Relaxed structures: K2RuBr6

Films of K2RuBr6 were cut with (001) or (110) faces. Each has the bulk's composition, and bare surfaces. Indices refer to the conventional cell of the ordered crystal (C2/m). The in-plane lattice was held at the bulk's, and all atoms relaxed.

K2RuBr6 (C2/m), spin-polarized, relaxed in PBEsol:
{"group": "C2/m", "cell": {"a": 12.348, "b": 7.181, "c": 7.318, "beta": 125.98}, "sites": [["Br", "4i", 0.2451, 0, 0.2848], ["Br", "8j", 0.0216, 0.2427, 0.7836], ["K", "4i", 0.2487, 0, 0.7459], ["Ru", "2a", 0, 0, 0]]}

K2RuBr6 (C2/m), spin-polarized, relaxed in r2SCAN+D3(BJ):
{"group": "C2/m", "cell": {"a": 12.169, "b": 7.343, "c": 7.5, "beta": 127.0}, "sites": [["Br", "4i", 0.2494, 0.5, 0.7026], ["Br", "8j", 0.0286, 0.2399, 0.7937], ["K", "4i", 0.2499, 0.5, 0.2584], ["Ru", "2a", 0, 0, 0]]}

The (001) surface of K2RuBr6 (C2/m), 11.8 Å film, spin-polarized, relaxed in HSE06:
18
Lattice="7.3283 0.1046 0 -3.5308 6.4224 0 0 0 22.3001" pbc="T T F"
Br 2.041 3.181 6.383
Br 3.728 0.139 6.81
Br 5.519 3.217 6.81
K 7.175 0.194 6.944
Ru 3.567 2.293 8.058
Br 1.659 1.383 9.402
Br 3.415 4.401 9.402
K -0.131 4.445 9.61
Br 5.118 1.39 9.768
Br -1.821 5.428 12.533
K 3.429 2.373 12.69
Br -0.117 2.417 12.898
Br 1.639 5.434 12.898
Ru -0.27 4.525 14.242
K 6.982 0.306 15.356
Br 3.1 0.256 15.49
Br 5.107 3.705 15.49
Br 1.256 3.637 15.917

The (001) surface of K2RuBr6 (C2/m), 11.8 Å film, spin-polarized, relaxed in PBEsol:
18
Lattice="7.1419 -0.001 0 -3.5305 6.2082 0 0 0 22.3001" pbc="T T F"
Br 1.608 3.219 6.733
Br 3.345 0.179 6.778
Br 5.109 3.211 6.778
K 6.883 0.149 7.042
Ru 3.335 2.214 8.173
Br 1.583 1.227 9.615
Br 3.327 4.225 9.615
K -0.224 4.284 9.622
Br 5.047 1.218 9.658
Br -1.926 5.275 12.642
K 3.344 2.209 12.678
Br -0.207 2.268 12.685
Br 1.538 5.266 12.685
Ru -0.215 4.279 14.128
K 6.909 0.134 15.259
Br 3.306 0.106 15.523
Br 5.154 3.281 15.523
Br 1.513 3.274 15.567

The (001) surface of K2RuBr6 (C2/m), 11.8 Å film, spin-polarized, relaxed in r2SCAN:
18
Lattice="7.2094 0.1012 0 -3.475 6.3174 0 0 0 22.3001" pbc="T T F"
Br 1.937 3.169 6.421
Br 3.629 0.11 6.82
Br 5.432 3.21 6.82
K 7.085 0.174 6.935
Ru 3.495 2.262 8.089
Br 1.595 1.344 9.458
Br 3.354 4.367 9.458
K -0.15 4.383 9.654
Br 5.075 1.343 9.783
Br -1.832 5.362 12.517
K 3.393 2.322 12.647
Br -0.111 2.337 12.842
Br 1.647 5.36 12.842
Ru -0.252 4.442 14.211
K 6.842 0.315 15.365
Br 3.089 0.278 15.48
Br 5.02 3.596 15.48
Br 1.306 3.536 15.88

The (001) surface of K2RuBr6 (C2/m), 11.8 Å film, spin-polarized, relaxed in r2SCAN+D3(BJ):
18
Lattice="7.1153 0.0994 0 -3.43 6.2347 0 0 0 22.3001" pbc="T T F"
Br 1.983 3.085 6.399
K 7.092 0.113 6.909
Br -1.658 3.035 6.873
Br 0.227 6.275 6.873
Ru 3.497 2.204 8.117
Br 1.578 1.309 9.464
Br 3.327 4.316 9.464
K -0.126 4.313 9.709
Br 5.044 1.304 9.838
Br -1.844 5.312 12.462
K 3.326 2.304 12.591
Br -0.127 2.301 12.836
Br 1.622 5.308 12.836
Ru -0.298 4.412 14.183
Br 2.973 0.341 15.427
K 6.653 0.369 15.391
Br 4.858 3.581 15.427
Br 1.217 3.531 15.901

The (110) surface of K2RuBr6 (C2/m), 11.7 Å film, spin-polarized, relaxed in HSE06:
18
Lattice="7.3285 0.0926 0 -3.4279 6.5337 0 0 0 21.9138" pbc="T T F"
Br 1.642 3.169 6.408
Br 0.444 6.484 6.495
Br -1.818 3.729 6.647
K 0.046 0.173 6.904
Ru 0.203 4.453 7.909
Br 2.192 5.169 9.253
K 3.844 2.208 9.405
Br -0.047 2.457 9.415
Br -1.236 5.731 9.476
Br 5.416 0.809 12.438
Br 4.228 4.082 12.499
K 0.336 4.332 12.509
Br 1.989 1.371 12.661
Ru 3.978 2.086 14.005
K -3.194 6.273 15.01
Br -1.33 2.718 15.267
Br 3.736 0.055 15.419
Br 2.538 3.371 15.506

The (110) surface of K2RuBr6 (C2/m), 11.7 Å film, spin-polarized, relaxed in PBEsol:
18
Lattice="7.1419 -0.0024 0 -3.4232 6.3046 0 0 0 21.9138" pbc="T T F"
Br 1.797 2.978 6.571
Br 0.412 6.205 6.58
Br -1.684 3.373 6.675
K 0.142 0.056 6.915
Ru 0.222 4.202 8.015
K 3.747 2.052 9.423
Br 2.109 5.017 9.395
Br 0.024 2.223 9.497
Br -1.339 5.416 9.504
Br 5.332 0.8 12.41
Br 3.969 3.992 12.417
Br 1.883 1.198 12.519
K 0.245 4.163 12.491
Ru 3.771 2.013 13.899
K -3.291 6.161 14.999
Br -1.465 2.844 15.239
Br 3.581 0.01 15.333
Br 2.195 3.237 15.343

The (110) surface of K2RuBr6 (C2/m), 11.7 Å film, spin-polarized, relaxed in r2SCAN:
18
Lattice="7.2094 0.0642 0 -3.3966 6.4657 0 0 0 21.9138" pbc="T T F"
Br 1.674 3.168 6.41
Br 0.389 6.471 6.538
Br -1.812 3.631 6.686
K 0.104 0.193 6.896
Ru 0.201 4.409 7.945
Br 2.189 5.163 9.282
K 3.769 2.162 9.441
Br 0.015 2.39 9.451
Br -1.268 5.647 9.537
Br 5.357 0.796 12.377
Br 4.073 4.053 12.463
K 0.319 4.281 12.472
Br 1.9 1.28 12.632
Ru 3.887 2.034 13.969
K -3.225 6.185 15.018
Br -1.309 2.748 15.227
Br 0.303 6.438 15.376
Br 2.414 3.275 15.504

The (110) surface of K2RuBr6 (C2/m), 11.7 Å film, spin-polarized, relaxed in r2SCAN+D3(BJ):
18
Lattice="7.116 0.1268 0 -3.2959 6.3732 0 0 0 21.9138" pbc="T T F"
Br 1.65 3.09 6.456
Br 0.356 6.371 6.537
Br 5.279 3.65 6.738
K 0.007 0.185 6.913
Ru 0.177 4.339 7.977
Br 2.161 5.125 9.306
K 3.703 2.131 9.479
Br -0.001 2.353 9.508
Br -1.289 5.596 9.549
Br 5.38 0.821 12.365
Br 4.092 4.064 12.406
K 0.388 4.286 12.435
Br 1.931 1.291 12.608
Ru 3.914 2.077 13.937
K -3.031 6.104 15.001
Br -1.188 2.767 15.176
Br 0.44 6.419 15.377
Br 2.441 3.327 15.457
